Crystal record: In8PAs7 (I-42m)

The starting structure is that of InAs (F-43m), with 1/8 of the As replaced by P in one ordered arrangement.

How was it computed?
PBEsol: plane-wave DFT (VASP), gave the structure
MACE-MPA-0+D3(BJ): machine-learned potential, relaxed for itself
r2SCAN: meta-GGA DFT (VASP), at the PBEsol geometry

Computing times, on virtual CPUs of a shared server
Method | k-points | One run
PBEsol (VASP) | 4×4×4 | 2.5 min on 4 CPUs
r2SCAN (VASP) | 4×4×4 | 4.9 min on 8 CPUs
MACE-MPA-0+D3(BJ) | n/a | under 1 s on 1 CPU
One run is the wall time to compute the 16-atom cell from scratch, at fixed geometry with those k-points, plus any analysis of its bands, orbitals and charges, which differs between methods.

The formation energy's elemental references include orthorhombic P.

Where are the atoms?
The crystal is tetragonal (I-42m). Its primitive cell in POSCAR format:
In8PAs7
1.0
0 -6.0678 0
-6.0678 0 0
-3.0339 3.0339 -12.1168
P As In
1 7 8
Direct
0.5 0.5 0
0.1239 0.3761 0.2478
0.6239 0.8761 0.2478
0.2512 0.7488 0.5023
0.8761 0.6239 0.7522
0.7488 0.2512 0.4977
0.3761 0.1239 0.7522
0 0 0
0.9397 0.5659 0.3738
0.4341 0.0603 0.3738
0.0603 0.9397 0.6262
0.6839 0.8056 0.8783
0.3161 0.6839 0.1217
0.5659 0.4341 0.6262
0.1944 0.3161 0.8783
0.8056 0.1944 0.1217

What does the calculation predict?
Property | Method and value
Band gap (eV) | PBEsol gives 0.00, r2SCAN gives 0.24
Formation energy (eV/atom) | PBEsol gives −0.195, MACE-MPA-0+D3(BJ) gives −0.184
Volume per atom (Å³) | PBEsol gives 27.88, MACE-MPA-0+D3(BJ) gives 28.33
Bulk modulus (GPa) | MACE-MPA-0+D3(BJ) gives 60

It has no band gap in PBEsol.

What is known of its stability?
At 0 K, MACE-MPA-0+D3(BJ) finds no imaginary vibration in a supercell of 64 atoms.